Relaxed structures: VSnS3Se

Shear strain was applied to VSnS3Se between [11-20] and [1-100]. The strain is the decrease of the right angle between them, in hundredths of a radian. Indices refer to the conventional cell of the ordered crystal (P3m1). Only the atoms relaxed in the strained cells.

VSnS3Se (P3m1), spin-polarized, unstable to distortion according to a learned potential, relaxed in PBE+D3(BJ) (VASP):
{"group": "P3m1", "cell": {"a": 3.502, "c": 11.679}, "sites": [["S", "1a", 0, 0, 0.7594], ["S", "1b", "1/3", "2/3", 0.0057], ["S", "1b", "1/3", "2/3", 0.4964], ["Se", "1c", "2/3", "1/3", 0.2465], ["Sn", "1c", "2/3", "1/3", 0.6283], ["V", "1a", 0, 0, 0.1137]]}

VSnS3Se (P3m1), +1.2% shear strain between [11-20] and [1-100], spin-polarized, relaxed in PBE+D3(BJ) (VASP):
6
Lattice="1.7689 3.0429 0 1.7326 -3.0219 0 0 0 -11.6791" pbc="T T T"
S 1.755 1.021 -8.869
Sn 1.738 -1 -7.337
S 3.489 0.021 -5.797
Se 1.749 -1 -2.88
V 1.762 1.021 -1.328
S 0.011 0 -0.067

VSnS3Se (P3m1), +2.4% shear strain between [11-20] and [1-100], spin-polarized, relaxed in PBE+D3(BJ) (VASP):
6
Lattice="1.7871 3.0534 0 1.7144 -3.0114 0 0 0 -11.6791" pbc="T T T"
S 1.757 1.033 -8.869
Sn 1.722 -0.989 -7.337
S 3.474 0.043 -5.797
Se 1.75 -0.99 -2.88
V 1.776 1.031 -1.328
S 0.025 -0.001 -0.068

VSnS3Se (P3m1), +3.6% shear strain between [11-20] and [1-100], spin-polarized, relaxed in PBE+D3(BJ) (VASP):
6
Lattice="1.8053 3.0639 0 1.6962 -3.0009 0 0 0 -11.6791" pbc="T T T"
S 1.759 1.044 -8.869
Sn 1.707 -0.978 -7.337
S 3.46 0.065 -5.797
Se 1.75 -0.98 -2.88
V 1.79 1.04 -1.328
S 0.039 -0.002 -0.068
